Relaxed structures: IrCo2NiAl4

Biaxial strain was applied to IrCo2NiAl4 in the (001) plane. Positive strain is tensile. Indices refer to the conventional cell of the ordered crystal (Pmmm). On the tetragonal axes of the simpler crystal in which Co and Ni aren't told apart, (001) is of the type {100}. The atoms and the rest of the lattice relaxed, so that the only stress is the imposed one.

IrCo2NiAl4 (Pmmm), spin-polarized, relaxed in r2SCAN (VASP) (doubtful):
{"group": "Pmmm", "cell": {"a": 2.902, "b": 5.76, "c": 5.77}, "sites": [["Al", "4u", 0, 0.2455, 0.2372], ["Co", "1b", 0.5, 0, 0], ["Co", "1f", 0.5, 0.5, 0], ["Ir", "1h", 0.5, 0.5, 0.5], ["Ni", "1d", 0.5, 0, 0.5]]}

IrCo2NiAl4 (Pmmm), -0.75% biaxial strain in the (001) plane, spin-polarized, relaxed in PBEsol (GPAW):
{"group": "Pmmm", "cell": {"a": 2.87, "b": 5.705, "c": 5.855}, "sites": [["Al", "4u", 0, 0.2439, 0.2387], ["Co", "1b", 0.5, 0, 0], ["Co", "1f", 0.5, 0.5, 0], ["Ir", "1h", 0.5, 0.5, 0.5], ["Ni", "1d", 0.5, 0, 0.5]]}

IrCo2NiAl4 (Pmmm), -0.75% biaxial strain in the (001) plane, spin-polarized, relaxed in r2SCAN (VASP) (doubtful):
{"group": "Pmmm", "cell": {"a": 2.88, "b": 5.72, "c": 5.813}, "sites": [["Al", "4u", 0, 0.2455, 0.2368], ["Co", "1b", 0.5, 0, 0], ["Co", "1f", 0.5, 0.5, 0], ["Ir", "1h", 0.5, 0.5, 0.5], ["Ni", "1d", 0.5, 0, 0.5]]}

IrCo2NiAl4 (Pmmm), -1.5% biaxial strain in the (001) plane, spin-polarized, relaxed in PBEsol (GPAW):
{"group": "Pmmm", "cell": {"a": 2.848, "b": 5.662, "c": 5.925}, "sites": [["Al", "4u", 0, 0.244, 0.2386], ["Co", "1b", 0.5, 0, 0], ["Co", "1f", 0.5, 0.5, 0], ["Ir", "1h", 0.5, 0.5, 0.5], ["Ni", "1d", 0.5, 0, 0.5]]}

IrCo2NiAl4 (Pmmm), -1.5% biaxial strain in the (001) plane, spin-polarized, relaxed in r2SCAN (VASP) (doubtful):
{"group": "Pmmm", "cell": {"a": 2.859, "b": 5.676, "c": 5.868}, "sites": [["Al", "4u", 0, 0.2458, 0.2364], ["Co", "1b", 0.5, 0, 0], ["Co", "1f", 0.5, 0.5, 0], ["Ir", "1h", 0.5, 0.5, 0.5], ["Ni", "1d", 0.5, 0, 0.5]]}

IrCo2NiAl4 (Pmmm), -2.25% biaxial strain in the (001) plane, spin-polarized, relaxed in PBEsol (GPAW):
{"group": "Pmmm", "cell": {"a": 2.826, "b": 5.619, "c": 5.999}, "sites": [["Al", "4u", 0, 0.2444, 0.2382], ["Co", "1b", 0.5, 0, 0], ["Co", "1f", 0.5, 0.5, 0], ["Ir", "1h", 0.5, 0.5, 0.5], ["Ni", "1d", 0.5, 0, 0.5]]}

IrCo2NiAl4 (Pmmm), -2.25% biaxial strain in the (001) plane, spin-polarized, relaxed in r2SCAN (VASP) (doubtful):
{"group": "Pmmm", "cell": {"a": 2.837, "b": 5.633, "c": 5.925}, "sites": [["Al", "4u", 0, 0.246, 0.2362], ["Co", "1b", 0.5, 0, 0], ["Co", "1f", 0.5, 0.5, 0], ["Ir", "1h", 0.5, 0.5, 0.5], ["Ni", "1d", 0.5, 0, 0.5]]}

IrCo2NiAl4 (Pmmm), -2.25% biaxial strain in the (001) plane, other dimensions held, spin-polarized, relaxed in PBEsol (GPAW):
{"group": "Pmmm", "cell": {"a": 2.826, "b": 5.619, "c": 5.797}, "sites": [["Al", "4u", 0, 0.2432, 0.2386], ["Co", "1b", 0.5, 0, 0], ["Co", "1f", 0.5, 0.5, 0], ["Ir", "1h", 0.5, 0.5, 0.5], ["Ni", "1d", 0.5, 0, 0.5]]}

IrCo2NiAl4 (Pmmm), -2.25% biaxial strain in the (001) plane, other dimensions held, spin-polarized, relaxed in r2SCAN (VASP) (doubtful):
{"group": "Pmmm", "cell": {"a": 2.837, "b": 5.633, "c": 5.768}, "sites": [["Al", "4u", 0, 0.2448, 0.2366], ["Co", "1b", 0.5, 0, 0], ["Co", "1f", 0.5, 0.5, 0], ["Ir", "1h", 0.5, 0.5, 0.5], ["Ni", "1d", 0.5, 0, 0.5]]}
